Ta3Nb2WC6 (P-62m)

Ta3Nb2WC6 was built from TaNbC2 (P-6m2; itself made from NbN by substitution) by replacing 33.3% of the Nb by W in an ordered pattern.

r2SCAN: meta-GGA DFT (VASP), gave the structure
PBEsol: plane-wave DFT (Quantum ESPRESSO), relaxed for itself
PET-OMat-S: machine-learned potential, relaxed for itself
LDA: plane-wave DFT (VASP), relaxed for itself

Computing times, on virtual CPUs of a shared server
Method | k-points | One run
r2SCAN (VASP) | 7×7×5 | not given
r2SCAN (GPAW) | 7×7×5 | 2.4 min on 6 CPUs
PBEsol (Quantum ESPRESSO) | 7×7×5 | not given
LDA (VASP) | 7×7×5 | not given
r2SCAN+rVV10 (VASP) | 7×7×5 | not given
PET-OMat-S | n/a | under 1 s on 1 CPU
One run is the wall time to compute the 12-atom cell from scratch, at fixed geometry with those k-points, plus any analysis of its bands, orbitals and charges, which differs between methods.

The density of states is a broadened average over interpolated bands, and can be 20% or more from the value at the Fermi level itself. The formation energy's elemental references include diamond-cubic C.

{"space_group": "P-62m (No. 189)", "abc_angstrom": [5.242, 5.242, 5.73], "angles": [90, 90, 120], "sites": [["C", "6i", 0, 0.3272, 0.2523], ["W", "1b", 0, 0, 0.5], ["Nb", "2d", 0.3333, 0.6667, 0.5], ["Ta", "1a", 0, 0, 0], ["Ta", "2c", 0.3333, 0.6667, 0]]}

Property | Method and value
Formation energy (eV/atom) | r2SCAN gives −0.250, PBEsol gives −0.224, PET-OMat-S gives −0.203, LDA gives −0.217
Volume per atom (Å³) | r2SCAN gives 11.36, PBEsol gives 11.13, PET-OMat-S gives 11.46, LDA gives 11.00
Bulk modulus (GPa) | PET-OMat-S gives 290
Density of states within 0.4 eV of E_F (states/eV per atom) | r2SCAN gives 0.68, PBEsol gives 0.69, LDA gives 0.68

It has no band gap in r2SCAN, and the states at the Fermi level are mainly Ta d and Nb d.

At 0 K, PET-OMat-S finds no imaginary vibration in a supercell of 48 atoms. Its r2SCAN energy of mixing from TaNbC2 and TaWC2 in the P-6m2 structure is +16 meV/atom.